Crystal record: Sc5HfN6 (C2/m)

The starting structure is a calculated one from the Alexandria database (agm006127534).

r2SCAN: meta-GGA DFT (VASP), gave the structure
PBEsol: plane-wave DFT (VASP), relaxed for itself
PET-OMAD-S: machine-learned potential, relaxed for itself

Computing times, on virtual CPUs of a shared Intel Xeon server
Method | k-points | One run
r2SCAN (VASP) | 7×7×6 | not given
r2SCAN (GPAW) | 7×7×6 | 69 min on 8 CPUs
PBEsol (VASP) | 7×7×6 | not given
TM (VASP) | 7×7×6 | not given
SCAN (VASP) | 7×7×6 | not given
HSE06 (VASP) | 6×6×6 | not given
PET-OMAD-S | n/a | under 1 s on 1 CPU
One run is the wall time to compute the 12-atom cell from scratch, at fixed geometry with those k-points, plus any analysis of its bands, orbitals and charges, which differs between methods. HSE06 (VASP) takes its exact exchange from every second k-point along each axis.

The density of states is a broadened average over interpolated bands, and can be 20% or more from the value at the Fermi level itself. The k-mesh alone can make changes of about 3% in the density of states, so its trend here is hardly resolved.

Method | Formation energy (eV/atom) | Volume per atom (Å³) | Bulk modulus (GPa) | Density of states within 0.4 eV of E_F (states/eV per atom)
r2SCAN | −2.244 | 11.44 | n/a | 0.12
PBEsol | −2.140 | 11.18 | n/a | 0.12
PET-OMAD-S | −2.137 | 11.14 | 200 | n/a

It has no band gap in r2SCAN, and the states at the Fermi level are mainly Sc d. It has none in HSE06 either.

At 0 K, PET-OMAD-S finds no imaginary vibration at the zone centre.

The crystal is monoclinic (C2/m). Its primitive cell in extended XYZ format, in Å:
12
Lattice="2.7603 -4.7784 0.0003 2.7603 4.7784 0.0003 -1.8412 0 5.2031" pbc="T T T"
N 0.029 0 3.884
N 3.651 0 1.319
N 2.745 -1.567 3.888
N 0.935 1.567 1.316
N 0.935 -1.567 1.316
N 2.745 1.567 3.888
Sc 0 0 0
Sc 2.76 -1.603 0
Sc 2.76 1.603 0
Sc 1.84 -3.189 2.602
Sc 1.84 3.189 2.602
Hf 1.84 0 2.602